Relaxed structures: ZnBi2O6

Films of ZnBi2O6 with (11-20) faces were cut to different thicknesses. Each has the bulk's composition, and bare surfaces. Indices refer to the conventional cell of the ordered crystal (P-31m). The in-plane lattice was held at the bulk's, and all atoms relaxed.

ZnBi2O6 (P-31m), relaxed in PBEsol:
{"group": "P-31m", "cell": {"a": 5.462, "c": 4.448}, "sites": [["Bi", "2c", "1/3", "2/3", 0], ["O", "6k", 0, 0.3387, 0.252], ["Zn", "1b", 0, 0, 0.5]]}

ZnBi2O6 (P-31m), relaxed in r2SCAN+D3(BJ):
{"group": "P-31m", "cell": {"a": 5.44, "c": 4.435}, "sites": [["Bi", "2c", "1/3", "2/3", 0], ["O", "6k", 0, 0.3392, 0.2504], ["Zn", "1b", 0, 0, 0.5]]}

The (11-20) surface of ZnBi2O6 (P-31m), 8.2 Å film, relaxed in HSE06:
27
Lattice="4.5217 0 0 0 9.3938 0 0 0 20.3119" pbc="T T F"
O 1.109 0 6.308
O 1.121 3.05 6.368
O 1.121 6.344 6.368
Zn 1.081 4.697 7.307
Bi 0.298 1.566 7.378
Bi 0.298 7.827 7.378
O 3.521 0 7.922
O 3.564 2.937 8.351
O 3.564 6.456 8.351
O 1.19 1.513 9.247
O 1.19 7.88 9.247
O 1.056 4.697 9.299
Zn 2.261 0 10.156
Bi 0 3.052 10.156
Bi 0 6.342 10.156
O 3.466 4.697 11.013
O 3.331 1.513 11.065
O 3.331 7.88 11.065
O 0.958 2.937 11.961
O 0.958 6.456 11.961
O 1.001 0 12.39
Bi 4.224 1.566 12.934
Bi 4.224 7.827 12.934
Zn 3.441 4.697 13.005
O 3.401 3.05 13.944
O 3.401 6.344 13.944
O 3.412 0 14.004

The (11-20) surface of ZnBi2O6 (P-31m), 8.2 Å film, relaxed in PBEsol:
27
Lattice="4.4484 0 0 0 9.4607 0 0 0 20.3119" pbc="T T F"
O 1.039 0 6.225
O 1.144 3.093 6.361
O 1.144 6.368 6.361
Zn 1.016 4.73 7.306
Bi 0.267 1.584 7.36
Bi 0.267 7.876 7.36
O 3.394 0 7.961
O 3.468 3.004 8.317
O 3.468 6.456 8.317
O 1.191 1.51 9.245
O 1.191 7.95 9.245
O 1.086 4.73 9.284
Zn 2.224 0 10.156
Bi 0 3.077 10.156
Bi 0 6.383 10.156
O 3.362 4.73 11.028
O 3.258 1.51 11.067
O 3.258 7.95 11.067
O 0.98 3.004 11.995
O 0.98 6.456 11.995
O 1.054 0 12.351
Bi 4.181 1.584 12.952
Zn 3.432 4.73 13.006
Bi 4.181 7.876 12.952
O 3.305 3.093 13.95
O 3.305 6.368 13.95
O 3.41 0 14.087

The (11-20) surface of ZnBi2O6 (P-31m), 8.2 Å film, relaxed in r2SCAN:
27
Lattice="4.4678 0 0 0 9.4435 0 0 0 20.3119" pbc="T T F"
O 1.041 0 6.243
O 1.198 3.074 6.394
O 1.198 6.369 6.394
Zn 1.202 4.722 7.334
Bi 0.269 1.587 7.36
Bi 0.269 7.857 7.36
O 3.429 0 7.964
O 3.488 2.991 8.328
O 3.488 6.453 8.328
O 1.181 1.511 9.243
O 1.181 7.933 9.243
O 1.086 4.722 9.302
Zn 2.234 0 10.156
Bi 0 3.07 10.156
Bi 0 6.374 10.156
O 3.382 4.722 11.01
O 3.286 1.511 11.069
O 3.286 7.933 11.069
O 0.98 2.991 11.984
O 0.98 6.453 11.984
O 1.039 0 12.348
Bi 4.199 1.587 12.952
Zn 3.266 4.722 12.978
Bi 4.199 7.857 12.952
O 3.27 3.074 13.918
O 3.27 6.369 13.918
O 3.427 0 14.069

The (11-20) surface of ZnBi2O6 (P-31m), 8.2 Å film, relaxed in r2SCAN+D3(BJ):
27
Lattice="4.4346 0 0 0 9.4227 0 0 0 20.3119" pbc="T T F"
O 1.017 0 6.236
O 1.217 3.065 6.406
O 1.217 6.358 6.406
Bi 0.259 1.588 7.361
Zn 1.272 4.711 7.354
Bi 0.259 7.834 7.361
O 3.39 0 7.979
O 3.452 2.997 8.327
O 3.452 6.425 8.327
O 1.171 1.508 9.243
O 1.171 7.915 9.243
O 1.093 4.711 9.311
Zn 2.217 0 10.156
Bi 0 3.065 10.156
Bi 0 6.357 10.156
O 3.342 4.711 11.001
O 3.263 1.508 11.069
O 3.263 7.915 11.069
O 0.983 2.997 11.985
O 0.983 6.425 11.985
O 1.044 0 12.333
Bi 4.175 1.588 12.951
Zn 3.163 4.711 12.958
Bi 4.175 7.834 12.951
O 3.217 3.065 13.906
O 3.217 6.358 13.906
O 3.417 0 14.075

The (11-20) surface of ZnBi2O6 (P-31m), 10.9 Å film, relaxed in HSE06:
36
Lattice="4.5217 0 0 0 9.3938 0 0 0 23.043" pbc="T T F"
O 1.319 3.058 6.337
O 1.319 6.336 6.337
O 1.483 0 6.356
Zn 1.24 4.697 7.266
Bi 0.58 1.554 7.371
Bi 0.58 7.84 7.371
O 3.8 0 7.806
O 3.687 2.862 8.249
O 3.687 6.531 8.249
O 1.071 4.697 9.248
O 1.319 1.551 9.324
O 1.319 7.843 9.324
Bi 4.517 3.066 10.095
Bi 4.517 6.328 10.095
Zn 2.17 0 10.448
O 3.401 4.697 10.848
O 3.466 1.57 11.146
O 3.466 7.824 11.146
O 1.055 3.127 11.897
O 1.055 6.266 11.897
O 1.121 0 12.195
Zn 2.351 4.697 12.595
Bi 0.005 1.631 12.948
Bi 0.005 7.762 12.948
O 3.203 3.146 13.719
O 3.203 6.248 13.719
O 3.451 0 13.795
O 0.834 1.834 14.794
O 0.834 7.559 14.794
O 0.722 4.697 15.237
Bi 3.942 3.143 15.672
Bi 3.942 6.251 15.672
Zn 3.281 0 15.777
O 3.203 1.639 16.706
O 3.038 4.697 16.687
O 3.203 7.755 16.706

The (11-20) surface of ZnBi2O6 (P-31m), 10.9 Å film, relaxed in PBEsol:
36
Lattice="4.4484 0 0 0 9.4607 0 0 0 23.043" pbc="T T F"
O 1.466 0 6.254
O 1.34 3.111 6.299
O 1.34 6.349 6.299
Zn 1.175 4.73 7.242
Bi 0.591 1.57 7.336
Bi 0.591 7.891 7.336
O 3.711 0 7.806
O 3.599 2.9 8.191
O 3.599 6.561 8.191
O 1.074 4.73 9.207
O 1.338 1.55 9.317
O 1.338 7.911 9.317
Bi 4.428 3.084 10.079
Bi 4.428 6.377 10.079
Zn 2.143 0 10.427
O 3.298 4.73 10.853
O 3.381 1.557 11.137
O 3.381 7.904 11.137
O 1.067 3.174 11.906
O 1.067 6.287 11.906
O 1.151 0 12.19
Zn 2.305 4.73 12.616
Bi 0.02 1.646 12.964
Bi 0.02 7.815 12.964
O 3.111 3.18 13.726
O 3.111 6.28 13.726
O 3.375 0 13.836
O 0.849 1.831 14.852
O 0.849 7.63 14.852
O 0.737 4.73 15.237
Bi 3.857 3.161 15.707
Bi 3.857 6.3 15.707
Zn 3.274 0 15.801
O 3.109 1.619 16.744
O 3.109 7.842 16.744
O 2.983 4.73 16.789

The (11-20) surface of ZnBi2O6 (P-31m), 10.9 Å film, relaxed in r2SCAN:
36
Lattice="4.4678 0 0 0 9.4435 0 0 0 23.043" pbc="T T F"
O 1.405 0 6.269
O 1.354 3.091 6.335
O 1.354 6.353 6.335
Bi 0.543 1.572 7.342
Zn 1.314 4.722 7.277
Bi 0.543 7.872 7.342
O 3.696 0 7.837
O 3.602 2.91 8.22
O 3.602 6.533 8.22
O 1.086 4.722 9.232
O 1.308 1.546 9.307
O 1.308 7.897 9.307
Bi 4.454 3.083 10.089
Bi 4.454 6.36 10.089
Zn 2.158 0 10.411
O 3.336 4.722 10.871
O 3.4 1.563 11.135
O 3.4 7.88 11.135
O 1.068 3.158 11.908
O 1.068 6.285 11.908
O 1.132 0 12.172
Zn 2.309 4.722 12.632
Bi 0.014 1.638 12.954
Bi 0.014 7.805 12.954
O 3.16 3.176 13.736
O 3.16 6.268 13.736
O 3.382 0 13.811
O 0.866 1.811 14.823
O 0.866 7.632 14.823
O 0.772 4.722 15.206
Bi 3.925 3.15 15.701
Bi 3.925 6.294 15.701
Zn 3.153 0 15.766
O 3.114 1.631 16.708
O 3.114 7.812 16.708
O 3.063 4.722 16.774

The (11-20) surface of ZnBi2O6 (P-31m), 10.9 Å film, relaxed in r2SCAN+D3(BJ):
36
Lattice="4.4346 0 0 0 9.4227 0 0 0 23.043" pbc="T T F"
O 1.339 0 6.259
O 1.348 3.08 6.349
O 1.348 6.342 6.349
Bi 0.501 1.574 7.346
Zn 1.364 4.711 7.3
Bi 0.501 7.849 7.346
O 3.626 0 7.871
O 3.55 2.926 8.23
O 3.55 6.496 8.23
O 1.092 4.711 9.245
O 1.285 1.541 9.302
O 1.285 7.881 9.302
Bi 4.418 3.08 10.095
Bi 4.418 6.343 10.095
Zn 2.15 0 10.39
O 3.309 4.711 10.887
O 3.367 1.56 11.133
O 3.367 7.862 11.133
O 1.068 3.151 11.91
O 1.068 6.272 11.91
O 1.126 0 12.156
Zn 2.285 4.711 12.653
Bi 0.017 1.631 12.948
Bi 0.017 7.791 12.948
O 3.15 3.17 13.741
O 3.15 6.253 13.741
O 3.343 0 13.798
O 0.885 1.785 14.813
O 0.885 7.638 14.813
O 0.809 4.711 15.172
Zn 3.071 0 15.743
Bi 3.933 3.138 15.697
Bi 3.933 6.285 15.697
O 3.087 1.631 16.694
O 3.087 7.792 16.694
O 3.096 4.711 16.784
